Relaxed structures: Na2Ba2UO2S4

The amount of Cd in Na2Ba2UO2S4 was varied, by putting it in place of one Na atom in cells of 33 and 22 atoms. In each cell the atoms and the lattice relaxed.

Cd substituting for Na in Na2Ba2UO2S4 (P-1), 16.7% Cd, spin-polarized, relaxed in PBEsol:
33
Lattice="-0.6599 6.0481 -6.0497 1.7421 -6.7097 -6.229 -8.3902 -6.3206 -0.0961" pbc="T T T"
Cd -5.412 -4.117 -10.96
Ba -2.172 -1.788 -10.338
S 1.034 -1.803 -9.922
S -4.621 -5.47 -8.761
S -2.59 0.788 -8.542
Ba -7.819 -5.56 -8.196
Ba -1.386 -5.576 -8.248
Na -6.883 -9.308 -7.57
Na -4.784 -2.984 -7.448
S -1.758 -2.591 -7.263
S -8.232 -2.547 -7.305
S -3.852 -9.077 -7.181
O -6.473 -7.207 -6.521
O -0.067 -7.168 -6.475
O -4.455 -0.888 -6.411
U -4.668 -6.648 -6.273
U -9.014 -0.291 -6.155
U -2.645 -0.334 -6.147
O -2.851 -6.123 -6.025
O -7.178 0.177 -5.892
O -0.837 0.217 -5.866
S -5.526 -4.427 -5.096
S 1.12 -4.363 -5.043
S -3.475 1.924 -5.038
Na -2.593 -4.013 -4.912
Na -0.496 2.341 -4.831
Ba -5.896 -1.43 -4.176
Ba 0.486 -1.385 -4.155
S -4.688 -7.797 -3.835
S -2.721 -1.458 -3.752
S -8.323 -5.163 -2.452
Ba -5.115 -5.244 -2.031
Na -2.085 -2.673 -1.323

Cd substituting for Na in Na2Ba2UO2S4 (P-1), 25% Cd, spin-polarized, relaxed in PBEsol:
22
Lattice="-3.7638 0.3962 6.1128 4.444 -6.4113 -0.1243 4.6576 6.689 6.2418" pbc="T T T"
S 3.809 -4.07 1.056
Ba 3.157 -1.117 1.957
S -0.056 -1.143 2.353
S 2.711 1.532 3.597
Ba -0.496 1.414 4.181
Na 0.521 -2.329 4.757
Na 2.582 4.035 4.941
S 3.477 -2.091 5.17
O 0.85 -0.216 5.842
O 7.285 -0.193 5.856
U 2.661 0.349 6.084
U -3.731 0.368 6.093
O 4.49 0.861 6.327
O -1.896 0.846 6.368
S 1.849 2.59 7.235
Cd 2.566 -3.151 7.42
Na 4.722 2.986 7.429
Ba 5.822 -0.819 8.04
S 2.598 -0.781 8.533
S 5.419 1.787 9.832
Ba 2.199 1.832 10.251
S 1.745 4.784 11.208
